Crystal record: TiNbGaC (P63mc)

The starting structure is a calculated one, made by putting other elements into a structure from the Materials Project or the Crystallography Open Database and relaxing it with the learned potential PET-OMat.

How was it computed?
We optimised the atoms and lattice with plane-wave r2SCAN in our DFT code, keeping the symmetry. For comparison we relaxed it with PBEsol (our DFT code).

Computing times, on virtual CPUs of a shared AMD EPYC server
Method | k-points | One run
r2SCAN (our DFT code) | 14×14×3 | 49 s on 1 CPU
PBEsol (our DFT code) | 14×14×3 | 30 s on 1 CPU
revTPSS (VASP) | 14×14×3 | not given
HSE06 (our DFT code) | 11×11×3 | 65 s on 6 CPUs
HSE12 (our DFT code) | 11×11×3 | 46 s on 6 CPUs
One run is the wall time to compute the 8-atom cell from scratch, at fixed geometry with those k-points, plus any analysis of its bands, orbitals and charges, which differs between methods.

The formation energy's elemental references include diamond-cubic C. The resistivity is only the part that phonons cause in a perfect, ordered crystal, by the Boltzmann equation with harmonic phonons and no thermal expansion. In tests, half of 74 compounds measured 1.1 to 2 times r2SCAN's value, or 1.2 to 2.1 times PBEsol's, in part from their defects. A quarter measured more, carbides often several times as much, and a few about a third less than was computed. The mean over directions is the inverse of the mean conductivity, and is near a polycrystal's value.

Where are the atoms?
The crystal is hexagonal (P63mc). Its primitive cell in extended XYZ format, in Å:
8
Lattice="3.085 0 0 -1.5425 2.6717 0 0 0 13.5466" pbc="T T T"
C 0 0 5.659
C 0 0 12.432
Ti 0 1.781 0.009
Ti 1.542 0.891 6.782
Ga 0 1.781 8.944
Ga 1.542 0.891 2.171
Nb 0 1.781 4.38
Nb 1.542 0.891 11.154

What does the calculation predict?
Method | Formation energy (eV/atom) | Volume per atom (Å³) | Resistivity from phonons at 300 K (mean over directions), in μΩ cm | Bulk modulus (GPa)
r2SCAN | −0.793 | 13.96 | 22.7 | n/a
PBEsol | −0.758 | 13.68 | 20.8 | 175

It has no band gap in r2SCAN, and the states at the Fermi level are mainly Ti d and Nb d. It has none in HSE06 or HSE12 either. VdW-DF2 in the program VASP disagrees on the volume per atom, giving 14.94 Å³.

What is known of its stability?
At 0 K, r2SCAN finds no imaginary vibration in a supercell of 400 atoms.